Relaxed structures: MgLu

In MgLu, every Lu atom was replaced by Sc or Ag. Each began in the structure of MgLu, and the atoms and the lattice relaxed within its symmetry.

MgLu (Pm-3m), relaxed in LDA (GPAW):
{"group": "Pm-3m", "cell": {"a": 3.615}, "sites": [["Lu", "1b", 0.5, 0.5, 0.5], ["Mg", "1a", 0, 0, 0]]}

MgLu (Pm-3m), relaxed in rev-vdW-DF2 (VASP):
{"group": "Pm-3m", "cell": {"a": 3.691}, "sites": [["Lu", "1b", 0.5, 0.5, 0.5], ["Mg", "1a", 0, 0, 0]]}

MgLu (Pm-3m), relaxed in vdW-DF-cx (SIESTA):
{"group": "Pm-3m", "cell": {"a": 3.687}, "sites": [["Lu", "1b", 0.5, 0.5, 0.5], ["Mg", "1a", 0, 0, 0]]}

MgSc (Pm-3m), relaxed in LDA (GPAW):
{"group": "Pm-3m", "cell": {"a": 3.509}, "sites": [["Mg", "1a", 0, 0, 0], ["Sc", "1b", 0.5, 0.5, 0.5]]}

MgSc (Pm-3m), relaxed in rev-vdW-DF2 (VASP):
{"group": "Pm-3m", "cell": {"a": 3.572}, "sites": [["Mg", "1a", 0, 0, 0], ["Sc", "1b", 0.5, 0.5, 0.5]]}

MgSc (Pm-3m), relaxed in vdW-DF-cx (SIESTA):
{"group": "Pm-3m", "cell": {"a": 3.574}, "sites": [["Mg", "1a", 0, 0, 0], ["Sc", "1b", 0.5, 0.5, 0.5]]}

MgAg (Pm-3m), relaxed in rev-vdW-DF2 (VASP):
{"group": "Pm-3m", "cell": {"a": 3.3}, "sites": [["Ag", "1b", 0.5, 0.5, 0.5], ["Mg", "1a", 0, 0, 0]]}

MgAg (Pm-3m), relaxed in vdW-DF-cx (SIESTA):
{"group": "Pm-3m", "cell": {"a": 3.301}, "sites": [["Ag", "1b", 0.5, 0.5, 0.5], ["Mg", "1a", 0, 0, 0]]}

MgSc (Pm-3m), held on the lattice of MgLu, relaxed in LDA (GPAW):
{"group": "Pm-3m", "cell": {"a": 3.615}, "sites": [["Mg", "1a", 0, 0, 0], ["Sc", "1b", 0.5, 0.5, 0.5]]}

MgSc (Pm-3m), held on the lattice of MgLu, relaxed in rev-vdW-DF2 (VASP):
{"group": "Pm-3m", "cell": {"a": 3.691}, "sites": [["Mg", "1a", 0, 0, 0], ["Sc", "1b", 0.5, 0.5, 0.5]]}

MgSc (Pm-3m), held on the lattice of MgLu, relaxed in r2SCAN (VASP):
{"group": "Pm-3m", "cell": {"a": 3.718}, "sites": [["Mg", "1a", 0, 0, 0], ["Sc", "1b", 0.5, 0.5, 0.5]]}

MgSc (Pm-3m), held on the lattice of MgLu, relaxed in vdW-DF-cx (SIESTA):
{"group": "Pm-3m", "cell": {"a": 3.687}, "sites": [["Mg", "1a", 0, 0, 0], ["Sc", "1b", 0.5, 0.5, 0.5]]}
